Relaxed structures: Pd4Se

Biaxial strain was applied to Pd4Se in the (001) plane. Positive strain is tensile. The atoms and the rest of the lattice relaxed, so that the only stress is the imposed one.

Pd4Se (P-421c), -1% biaxial strain in the (001) plane, relaxed in r2SCAN (VASP):
{"group": "P-42_1c", "cell": {"a": 5.225, "c": 5.783}, "sites": [["Pd", "8e", 0.1298, 0.7337, 0.3445], ["Se", "2a", 0, 0, 0]]}

Pd4Se (P-421c), -1% biaxial strain in the (001) plane, relaxed in PBEsol (GPAW):
{"group": "P-42_1c", "cell": {"a": 5.173, "c": 5.727}, "sites": [["Pd", "8e", 0.1264, 0.7337, 0.3456], ["Se", "2a", 0, 0, 0]]}

Pd4Se (P-421c), -0.5% biaxial strain in the (001) plane, relaxed in r2SCAN (VASP):
{"group": "P-42_1c", "cell": {"a": 5.251, "c": 5.738}, "sites": [["Pd", "8e", 0.1296, 0.7328, 0.3445], ["Se", "2a", 0, 0, 0]]}

Pd4Se (P-421c), -0.5% biaxial strain in the (001) plane, relaxed in PBEsol (GPAW):
{"group": "P-42_1c", "cell": {"a": 5.199, "c": 5.682}, "sites": [["Pd", "8e", 0.1262, 0.7327, 0.3457], ["Se", "2a", 0, 0, 0]]}

Pd4Se (P-421c), +0.5% biaxial strain in the (001) plane, relaxed in r2SCAN (VASP):
{"group": "P-42_1c", "cell": {"a": 5.304, "c": 5.658}, "sites": [["Pd", "8e", 0.1292, 0.7313, 0.3445], ["Se", "2a", 0, 0, 0]]}

Pd4Se (P-421c), +0.5% biaxial strain in the (001) plane, relaxed in PBEsol (GPAW):
{"group": "P-42_1c", "cell": {"a": 5.252, "c": 5.6}, "sites": [["Pd", "8e", 0.1257, 0.7309, 0.3461], ["Se", "2a", 0, 0, 0]]}

Pd4Se (P-421c), +1% biaxial strain in the (001) plane, relaxed in r2SCAN (VASP):
{"group": "P-42_1c", "cell": {"a": 5.33, "c": 5.621}, "sites": [["Pd", "8e", 0.1289, 0.7307, 0.3445], ["Se", "2a", 0, 0, 0]]}

Pd4Se (P-421c), +1% biaxial strain in the (001) plane, relaxed in PBEsol (GPAW):
{"group": "P-42_1c", "cell": {"a": 5.278, "c": 5.563}, "sites": [["Pd", "8e", 0.1255, 0.7302, 0.3463], ["Se", "2a", 0, 0, 0]]}

Pd4Se (P-421c), +1% biaxial strain in the (001) plane, other dimensions held, relaxed in r2SCAN (VASP):
{"group": "P-42_1c", "cell": {"a": 5.33, "c": 5.696}, "sites": [["Pd", "8e", 0.1303, 0.7318, 0.3439], ["Se", "2a", 0, 0, 0]]}

Pd4Se (P-421c), +1% biaxial strain in the (001) plane, other dimensions held, relaxed in PBEsol (GPAW):
{"group": "P-42_1c", "cell": {"a": 5.278, "c": 5.64}, "sites": [["Pd", "8e", 0.1267, 0.7314, 0.3456], ["Se", "2a", 0, 0, 0]]}
